Relaxed structures: ScAlGe

Films of ScAlGe were cut with (001) or (100) faces. Each has the bulk's composition, and bare surfaces. Indices refer to the conventional cell of the ordered crystal (I4/mmm). The in-plane lattice was held at the bulk's, and all atoms relaxed.

ScAlGe (I4/mmm), relaxed in OFR2 (VASP):
{"group": "I4/mmm", "cell": {"a": 3.935, "c": 13.67}, "sites": [["Al", "4c", 0, 0.5, 0], ["Ge", "4e", 0, 0, 0.3601], ["Sc", "4e", 0, 0, 0.1611]]}

The (001) surface of ScAlGe (I4/mmm), 13.7 Å film, relaxed in r2SCAN (VASP):
12
Lattice="3.951 0 0 0 3.951 0 0 0 24.2525" pbc="T T F"
Ge 0 0 6.619
Sc 1.975 1.975 6.626
Al 1.975 0 8.693
Al 0 1.975 8.693
Ge 0 0 10.608
Sc 1.975 1.975 10.891
Sc 0 0 13.362
Ge 1.975 1.975 13.645
Al 1.975 0 15.56
Al 0 1.975 15.56
Sc 0 0 17.627
Ge 1.975 1.975 17.633

The (001) surface of ScAlGe (I4/mmm), 13.7 Å film, relaxed in PBEsol (GPAW):
12
Lattice="3.9282 0 0 0 3.9282 0 0 0 24.2525" pbc="T T F"
Ge 0 0 6.61
Sc 1.964 1.964 6.649
Al 1.964 0 8.705
Al 0 1.964 8.705
Ge 0 0 10.636
Sc 1.964 1.964 10.895
Sc 0 0 13.358
Ge 1.964 1.964 13.617
Al 1.964 0 15.548
Al 0 1.964 15.548
Sc 0 0 17.603
Ge 1.964 1.964 17.642

The (001) surface of ScAlGe (I4/mmm), 13.7 Å film, relaxed in OFR2 (VASP):
12
Lattice="3.9344 0 0 0 3.9344 0 0 0 24.2525" pbc="T T F"
Ge 0 0 6.622
Sc 1.967 1.967 6.642
Al 1.967 0 8.703
Al 0 1.967 8.703
Ge 0 0 10.62
Sc 1.967 1.967 10.898
Sc 0 0 13.355
Ge 1.967 1.967 13.632
Al 1.967 0 15.549
Al 0 1.967 15.549
Sc 0 0 17.611
Ge 1.967 1.967 17.631
